Eu2Cu3As4 (Ibam)

The starting structure is that of Ba2Cu3P4 (Ibam), with Ba replaced by Eu, and P replaced by As.

VASP relaxed the atoms and the lattice in PBE+U, with PBE PAW potentials (Cu, As, Eu), a 520 eV cutoff, Gaussian smearing of 0.1 eV, U = 6 eV on Eu f and 5×5×5 k-points along the computed cell's own vectors. The spins are collinear and spin–orbit coupling is left out, so no moment has an orbital part. An atom's moment is the part within a sphere round it, so the atoms' moments needn't add up to the cell's. In a test, a search of spin orders like the one below ended with antiparallel spins for three in four known antiferromagnets, and with parallel ones for seven in eight ferromagnets.

Computing times, on virtual CPUs of a shared Intel Xeon server
Method | k-points | Work | Runs | Total CPU time
PBE+U (VASP) | 5×5×5 | 1 cell of 18 atoms, relaxed | 6 | 30 h
A total includes any relaxation, mostly from another method's geometry, and further runs for band edges, spin states, other properties or references, whose cells and meshes can differ.

The PBE+U formation energy is against the pure elements, each relaxed by the same method, and has no fitted corrections. In a test on known compounds, such values lay typically 0.05 eV per atom from measured enthalpies, and over 0.18 in one case of ten. It doesn't show whether the crystal is stable against other compounds.

The crystal is orthorhombic, Ibam (No. 72), with a = 10.223 Å, b = 12.025 Å, c = 5.958 Å. These and the sites are of the conventional cell, and the computed one has 18 atoms.

Element | Site | Position | Spin moment in PBE+U (μB)
Cu | 4b | 0, 1/2, 1/4 | −0.01
Cu | 8g | 0, 0.2471, 1/4 | −0.02
As | 8j | 0.3732, 0.1267, 0 | −0.02
As | 8j | 0.1218, 0.1195, 0 | −0.03
Eu | 8j | 0.2572, 0.3763, 0 | 6.71

Net spin moment of the 18-atom cell: PBE+U gives 27.87 μB
Formation energy: PBE+U gives −0.576 eV/atom
Volume: PBE+U gives 20.34 Å³ per atom

In PBE+U the state given has parallel spins, and no gap or one of under 0.1 eV. Its spins started with sizes of 7 μB on Eu. The crystal was first relaxed from a start with parallel spins, and two other patterns of signs were then tried at that geometry. The first state is the one given. The nearest other had antiparallel spins that cancel, and lay within 1 meV per atom of Eu of it, above or below. So small a difference leaves the true order open. The relaxation kept the symmetry of the atoms and their starting spins. Any distortions of under 0.02 Å were then averaged out.